Relaxed structures: LiAsSe2

In LiAsSe2, a fraction x of the As atoms was replaced by P. Every composition used one cell of 8 atoms with 2 of these sites, and the atoms and the lattice relaxed.

LiAsSe2 (Cc), relaxed in PW91 (GPAW):
{"group": "Cc", "cell": {"a": 12.531, "b": 5.533, "c": 5.603, "beta": 112.62}, "sites": [["As", "4a", 0.2145, 0.2235, 0.1656], ["Li", "4a", 0.498, 0.2361, 0.9937], ["Se", "4a", 0.0111, 0.2388, 0.0113], ["Se", "4a", 0.2578, 0.2287, 0.7642]]}

Li2AsPSe4 (P1), relaxed in PW91 (GPAW):
8
Lattice="6.2217 -2.8342 0.0399 6.1741 2.7256 0.0036 -2.1546 -0.0156 5.1516" pbc="T T T"
Li 6.181 1.244 0.037
Se 8.734 1.109 1.169
As 2.824 1.494 1.739
Li 5.12 -1.328 2.64
Se 5.034 1.432 2.551
Se 7.634 -1.26 3.861
P 7.924 1.049 4.369
Se 3.867 -1.516 5.092

LiPSe2 (Cc), relaxed in PW91 (GPAW):
{"group": "Cc", "cell": {"a": 12.298, "b": 5.561, "c": 5.529, "beta": 112.3}, "sites": [["Li", "4a", 0.4992, 0.2259, 0.0048], ["P", "4a", 0.2888, 0.2916, 0.3451], ["Se", "4a", 0.2455, 0.2975, 0.7286], ["Se", "4a", 0.4851, 0.2674, 0.4868]]}

LiPSe2 (Cc), relaxed in r2SCAN (VASP):
{"group": "Cc", "cell": {"a": 12.256, "b": 5.575, "c": 5.522, "beta": 112.21}, "sites": [["Li", "4a", 0.499, 0.2272, 0.0049], ["P", "4a", 0.2895, 0.2927, 0.3479], ["Se", "4a", 0.2459, 0.3039, 0.7254], ["Se", "4a", 0.4841, 0.2667, 0.4871]]}
